Relaxed structures: MnFe2ZnN

Biaxial strain was applied to MnFe2ZnN in the (110) plane. Positive strain is tensile. The atoms and the rest of the lattice relaxed, so that the only stress is the imposed one.

MnFe2ZnN (P4/mmm), -1% biaxial strain in the (110) plane, spin-polarized, relaxed in r2SCAN:
{"group": "Cmmm", "cell": {"a": 5.279, "b": 5.374, "c": 3.977}, "sites": [["Fe", "4f", 0.25, 0.25, 0.5], ["Mn", "2a", 0, 0, 0], ["N", "2d", 0, 0, 0.5], ["Zn", "2b", 0, 0.5, 0]]}

MnFe2ZnN (P4/mmm), -1% biaxial strain in the (110) plane, spin-polarized, relaxed in PBEsol:
{"group": "Cmmm", "cell": {"a": 5.192, "b": 5.292, "c": 3.665}, "sites": [["Fe", "4f", 0.25, 0.25, 0.5], ["Mn", "2a", 0, 0, 0], ["N", "2d", 0, 0, 0.5], ["Zn", "2b", 0, 0.5, 0]]}

MnFe2ZnN (P4/mmm), -1% biaxial strain in the (110) plane, spin-polarized, relaxed in r2SCAN+rVV10:
{"group": "Cmmm", "cell": {"a": 5.264, "b": 5.36, "c": 3.961}, "sites": [["Fe", "4f", 0.25, 0.25, 0.5], ["Mn", "2a", 0, 0, 0], ["N", "2d", 0, 0, 0.5], ["Zn", "2b", 0, 0.5, 0]]}

MnFe2ZnN (P4/mmm), -1% biaxial strain in the (110) plane, spin-polarized, relaxed in HSE06:
{"group": "Cmmm", "cell": {"a": 5.382, "b": 5.496, "c": 3.982}, "sites": [["Fe", "4f", 0.25, 0.25, 0.5], ["Mn", "2a", 0, 0, 0], ["N", "2d", 0, 0, 0.5], ["Zn", "2b", 0, 0.5, 0]]}

MnFe2ZnN (P4/mmm), +1% biaxial strain in the (110) plane, spin-polarized, relaxed in r2SCAN (doubtful: two programs disagree under PBEsol):
{"group": "Cmmm", "cell": {"a": 5.294, "b": 5.385, "c": 4.057}, "sites": [["Fe", "4f", 0.25, 0.25, 0.5], ["Mn", "2a", 0, 0, 0], ["N", "2d", 0, 0, 0.5], ["Zn", "2b", 0, 0.5, 0]]}

MnFe2ZnN (P4/mmm), +1% biaxial strain in the (110) plane, spin-polarized, relaxed in PBEsol (doubtful: two programs disagree under PBEsol):
{"group": "Cmmm", "cell": {"a": 5.201, "b": 5.296, "c": 3.739}, "sites": [["Fe", "4f", 0.25, 0.25, 0.5], ["Mn", "2a", 0, 0, 0], ["N", "2d", 0, 0, 0.5], ["Zn", "2b", 0, 0.5, 0]]}

MnFe2ZnN (P4/mmm), +1% biaxial strain in the (110) plane, spin-polarized, relaxed in r2SCAN+rVV10:
{"group": "Cmmm", "cell": {"a": 5.279, "b": 5.37, "c": 4.041}, "sites": [["Fe", "4f", 0.25, 0.25, 0.5], ["Mn", "2a", 0, 0, 0], ["N", "2d", 0, 0, 0.5], ["Zn", "2b", 0, 0.5, 0]]}

MnFe2ZnN (P4/mmm), +1% biaxial strain in the (110) plane, spin-polarized, relaxed in HSE06:
{"group": "Cmmm", "cell": {"a": 5.349, "b": 5.491, "c": 4.063}, "sites": [["Fe", "4f", 0.25, 0.25, 0.5], ["Mn", "2a", 0, 0, 0], ["N", "2d", 0, 0, 0.5], ["Zn", "2b", 0, 0.5, 0]]}

MnFe2ZnN (P4/mmm), +2% biaxial strain in the (110) plane, spin-polarized, relaxed in r2SCAN (doubtful: two programs disagree under PBEsol):
{"group": "Cmmm", "cell": {"a": 5.258, "b": 5.438, "c": 4.098}, "sites": [["Fe", "4f", 0.25, 0.25, 0.5], ["Mn", "2a", 0, 0, 0], ["N", "2d", 0, 0, 0.5], ["Zn", "2b", 0, 0.5, 0]]}

MnFe2ZnN (P4/mmm), +2% biaxial strain in the (110) plane, spin-polarized, relaxed in PBEsol (doubtful: two programs disagree under PBEsol):
{"group": "Cmmm", "cell": {"a": 5.163, "b": 5.349, "c": 3.776}, "sites": [["Fe", "4f", 0.25, 0.25, 0.5], ["Mn", "2a", 0, 0, 0], ["N", "2d", 0, 0, 0.5], ["Zn", "2b", 0, 0.5, 0]]}

MnFe2ZnN (P4/mmm), +2% biaxial strain in the (110) plane, spin-polarized, relaxed in r2SCAN+rVV10:
{"group": "Cmmm", "cell": {"a": 5.243, "b": 5.423, "c": 4.081}, "sites": [["Fe", "4f", 0.25, 0.25, 0.5], ["Mn", "2a", 0, 0, 0], ["N", "2d", 0, 0, 0.5], ["Zn", "2b", 0, 0.5, 0]]}

MnFe2ZnN (P4/mmm), +2% biaxial strain in the (110) plane, spin-polarized, relaxed in HSE06:
{"group": "Cmmm", "cell": {"a": 5.317, "b": 5.545, "c": 4.103}, "sites": [["Fe", "4f", 0.25, 0.25, 0.5], ["Mn", "2a", 0, 0, 0], ["N", "2d", 0, 0, 0.5], ["Zn", "2b", 0, 0.5, 0]]}

MnFe2ZnN (P4/mmm), +2% biaxial strain in the (110) plane, other dimensions held, spin-polarized, relaxed in r2SCAN (doubtful: two programs disagree under PBEsol):
{"group": "Cmmm", "cell": {"a": 5.332, "b": 5.438, "c": 4.098}, "sites": [["Fe", "4f", 0.25, 0.25, 0.5], ["Mn", "2a", 0, 0, 0], ["N", "2d", 0, 0, 0.5], ["Zn", "2b", 0, 0.5, 0]]}

MnFe2ZnN (P4/mmm), +2% biaxial strain in the (110) plane, other dimensions held, spin-polarized, relaxed in PBEsol (doubtful: two programs disagree under PBEsol):
{"group": "Cmmm", "cell": {"a": 5.244, "b": 5.349, "c": 3.776}, "sites": [["Fe", "4f", 0.25, 0.25, 0.5], ["Mn", "2a", 0, 0, 0], ["N", "2d", 0, 0, 0.5], ["Zn", "2b", 0, 0.5, 0]]}

MnFe2ZnN (P4/mmm), +2% biaxial strain in the (110) plane, other dimensions held, spin-polarized, relaxed in r2SCAN+rVV10:
{"group": "Cmmm", "cell": {"a": 5.317, "b": 5.423, "c": 4.081}, "sites": [["Fe", "4f", 0.25, 0.25, 0.5], ["Mn", "2a", 0, 0, 0], ["N", "2d", 0, 0, 0.5], ["Zn", "2b", 0, 0.5, 0]]}

MnFe2ZnN (P4/mmm), +2% biaxial strain in the (110) plane, other dimensions held, spin-polarized, relaxed in HSE06:
{"group": "Cmmm", "cell": {"a": 5.436, "b": 5.545, "c": 4.103}, "sites": [["Fe", "4f", 0.25, 0.25, 0.5], ["Mn", "2a", 0, 0, 0], ["N", "2d", 0, 0, 0.5], ["Zn", "2b", 0, 0.5, 0]]}
